Trigonal WPtS2Se2 from first principles

This crystal was built from SnPtS2Se2 (P3m1; itself made from SnS2 by substitution) by replacing Sn by W.

We optimised the atoms and lattice with plane-wave rev-vdW-DF2 in VASP, keeping the symmetry.

Computing times, on virtual CPUs of a shared server
Method | k-points | One run
rev-vdW-DF2 (VASP) | 11×11×3 | 2.8 min on 1 CPU
r2SCAN+rVV10 (VASP) | 11×11×3 | 8 min on 2 CPUs
One run is the wall time to compute the 6-atom cell from scratch, at fixed geometry with those k-points, plus any analysis of its bands, orbitals and charges, which differs between methods.

A machine-learned potential finds that this structure, once disturbed, distorts and gains at least 78 meV per atom. The density of states is a broadened average over interpolated bands, and can be 20% or more from the value at the Fermi level itself. The orbitals' densities at the program's own Fermi level add up to more than the rev-vdW-DF2 density of states. Two such values in three are over 10% too low, and some by half. The formation energy's elemental references include the S8 molecule.

The crystal is trigonal (P3m1). Its primitive cell in JSON:
{"lattice_angstrom": [[3.4718, 0.0, 0.0], [-1.7359, 3.0066, 0.0], [0.0, 0.0, 11.6288]], "species": ["S", "S", "Se", "Se", "W", "Pt"], "fractional": [[0.3333, 0.6667, 0.2492], [0.0, 0.0, 0.4898], [0.6667, 0.3333, 0.7518], [0.0, 0.0, 0.0109], [0.3333, 0.6667, 0.6108], [0.6667, 0.3333, 0.1375]]}

Property | rev-vdW-DF2
Formation energy (eV/atom) | −0.380
Volume per atom (Å³) | 20.23
Density of states at E_F (states/eV per atom) | 0.18

It has no band gap in rev-vdW-DF2.